Relaxed structures: Sn3Ge5

Shear strain was applied to Sn3Ge5 between [010] and [100]. The strain is the decrease of the right angle between them, in hundredths of a radian. Indices refer to the conventional cell of the ordered crystal (Cm). On the hexagonal axes of the simpler crystal in which Ge and Sn aren't told apart, [010] is of the type <11-20> and [100] is of the type <10-12>. Only the atoms relaxed in the strained cells.

Sn3Ge5 (Cm), relaxed in r2SCAN (VASP):
{"group": "Cm", "cell": {"a": 15.87, "b": 4.233, "c": 7.354, "beta": 117.49}, "sites": [["Ge", "2a", 0.021, 0.5, 0.1874], ["Ge", "2a", 0.0291, 0, 0.6961], ["Ge", "2a", 0.2886, 0.5, 0.1249], ["Ge", "2a", 0.4671, 0.5, 0.3033], ["Ge", "2a", 0.476, 0, 0.8073], ["Sn", "2a", 0.2094, 0.5, 0.3648], ["Sn", "2a", 0.2188, 0, 0.8957], ["Sn", "2a", 0.29, 0, 0.6206]]}

Sn3Ge5 (Cm), relaxed in PBE (VASP):
{"group": "Cm", "cell": {"a": 16.087, "b": 4.29, "c": 7.454, "beta": 117.49}, "sites": [["Ge", "2a", 0.0208, 0.5, 0.1869], ["Ge", "2a", 0.029, 0, 0.696], ["Ge", "2a", 0.2888, 0.5, 0.1252], ["Ge", "2a", 0.4674, 0.5, 0.3036], ["Ge", "2a", 0.4761, 0, 0.8073], ["Sn", "2a", 0.2092, 0.5, 0.3645], ["Sn", "2a", 0.2186, 0, 0.8957], ["Sn", "2a", 0.2901, 0, 0.6208]]}

Sn3Ge5 (Cm), relaxed in RPBE (SIESTA):
{"group": "Cm", "cell": {"a": 16.364, "b": 4.385, "c": 7.611, "beta": 117.63}, "sites": [["Ge", "2a", 0.0219, 0.5, 0.1878], ["Ge", "2a", 0.0288, 0, 0.6962], ["Ge", "2a", 0.2878, 0.5, 0.1234], ["Ge", "2a", 0.4677, 0.5, 0.3036], ["Ge", "2a", 0.4754, 0, 0.8073], ["Sn", "2a", 0.2109, 0.5, 0.3668], ["Sn", "2a", 0.2188, 0, 0.8951], ["Sn", "2a", 0.2888, 0, 0.6198]]}

Sn3Ge5 (Cm), +2.25% shear strain between [010] and [100], relaxed in r2SCAN (VASP):
8
Lattice="-4.2338 -0.0476 0 -0.0383 -3.3985 -6.5229 2.0659 -4.5133 6.5266" pbc="T T T"
Ge -2.146 -3.149 -5.265
Sn -0.049 -5.852 -2.378
Ge -0.017 -1.553 -1.978
Ge -0.05 -3.78 -0.814
Sn -2.168 -4.133 0.682
Ge -2.2 -6.464 1.986
Sn -2.129 -2.067 2.476
Ge -0.065 -4.84 5.305

Sn3Ge5 (Cm), +2.25% shear strain between [010] and [100], relaxed in PBE (VASP):
8
Lattice="-4.2904 -0.0483 0 -0.0388 -3.4443 -6.6102 2.0935 -4.5749 6.6144" pbc="T T T"
Ge -2.174 -3.19 -5.336
Sn -0.054 -5.934 -2.406
Ge -0.015 -1.569 -2.007
Ge -0.048 -3.828 -0.826
Sn -2.196 -4.193 0.692
Ge -2.229 -6.554 2.014
Sn -2.16 -2.095 2.508
Ge -0.066 -4.908 5.379

Sn3Ge5 (Cm), +2.25% shear strain between [010] and [100], relaxed in RPBE (SIESTA):
8
Lattice="-4.3855 -0.0491 -0.0001 -0.0396 -3.5194 -6.7492 2.1399 -4.6377 6.7342" pbc="T T T"
Ge -2.224 -3.267 -5.449
Sn -0.06 -6.024 -2.484
Ge -0.015 -1.597 -2.05
Ge -0.046 -3.907 -0.841
Sn -2.241 -4.255 0.698
Ge -2.275 -6.665 2.036
Sn -2.213 -2.142 2.56
Ge -0.067 -4.967 5.469

Sn3Ge5 (Cm), +4.5% shear strain between [010] and [100], relaxed in r2SCAN (VASP):
8
Lattice="-4.2338 -0.0953 0 -0.0765 -3.3985 -6.5229 2.0149 -4.4894 6.5266" pbc="T T T"
Ge -2.172 -3.173 -5.267
Sn -0.105 -5.853 -2.376
Ge -0.032 -1.554 -1.979
Ge -0.098 -3.779 -0.813
Sn -2.218 -4.157 0.683
Ge -2.28 -6.488 1.986
Sn -2.146 -2.09 2.476
Ge -0.13 -4.84 5.306

Sn3Ge5 (Cm), +4.5% shear strain between [010] and [100], relaxed in PBE (VASP):
8
Lattice="-4.2904 -0.0966 0.0001 -0.0776 -3.4443 -6.6102 2.0418 -4.5508 6.6144" pbc="T T T"
Ge -2.202 -3.214 -5.337
Sn -0.11 -5.935 -2.405
Ge -0.03 -1.569 -2.008
Ge -0.096 -3.826 -0.827
Sn -2.246 -4.218 0.691
Ge -2.312 -6.578 2.015
Sn -2.177 -2.119 2.507
Ge -0.131 -4.908 5.381

Sn3Ge5 (Cm), +4.5% shear strain between [010] and [100], relaxed in RPBE (SIESTA):
8
Lattice="-4.3855 -0.0982 -0.0002 -0.0793 -3.5194 -6.7492 2.0871 -4.6132 6.7343" pbc="T T T"
Ge -2.254 -3.294 -5.451
Sn -0.117 -6.022 -2.483
Ge -0.03 -1.596 -2.05
Ge -0.096 -3.905 -0.84
Sn -2.294 -4.282 0.699
Ge -2.36 -6.691 2.037
Sn -2.23 -2.167 2.559
Ge -0.13 -4.966 5.468

Sn3Ge5 (Cm), +6.75% shear strain between [010] and [100], relaxed in r2SCAN (VASP):
8
Lattice="-4.2338 -0.1429 0.0001 -0.1148 -3.3985 -6.5229 1.9639 -4.4656 6.5266" pbc="T T T"
Ge -2.2 -3.196 -5.269
Sn -0.16 -5.855 -2.374
Ge -0.047 -1.555 -1.981
Ge -0.145 -3.778 -0.814
Sn -2.267 -4.182 0.684
Ge -2.361 -6.511 1.988
Sn -2.164 -2.112 2.475
Ge -0.194 -4.839 5.307

Sn3Ge5 (Cm), +6.75% shear strain between [010] and [100], relaxed in PBE (VASP):
8
Lattice="-4.2904 -0.1448 0.0001 -0.1163 -3.4443 -6.6102 1.9901 -4.5266 6.6143" pbc="T T T"
Ge -2.232 -3.238 -5.338
Sn -0.161 -5.937 -2.403
Ge -0.047 -1.568 -2.01
Ge -0.145 -3.824 -0.829
Sn -2.296 -4.243 0.691
Ge -2.397 -6.602 2.016
Sn -2.191 -2.143 2.506
Ge -0.198 -4.907 5.383

Sn3Ge5 (Cm), +6.75% shear strain between [010] and [100], relaxed in RPBE (SIESTA):
8
Lattice="-4.3855 -0.1473 -0.0003 -0.1189 -3.5194 -6.7492 2.0342 -4.5886 6.7343" pbc="T T T"
Ge -2.282 -3.317 -5.452
Sn -0.174 -6.026 -2.483
Ge -0.048 -1.596 -2.05
Ge -0.143 -3.905 -0.843
Sn -2.344 -4.308 0.699
Ge -2.445 -6.714 2.04
Sn -2.247 -2.191 2.557
Ge -0.197 -4.965 5.471
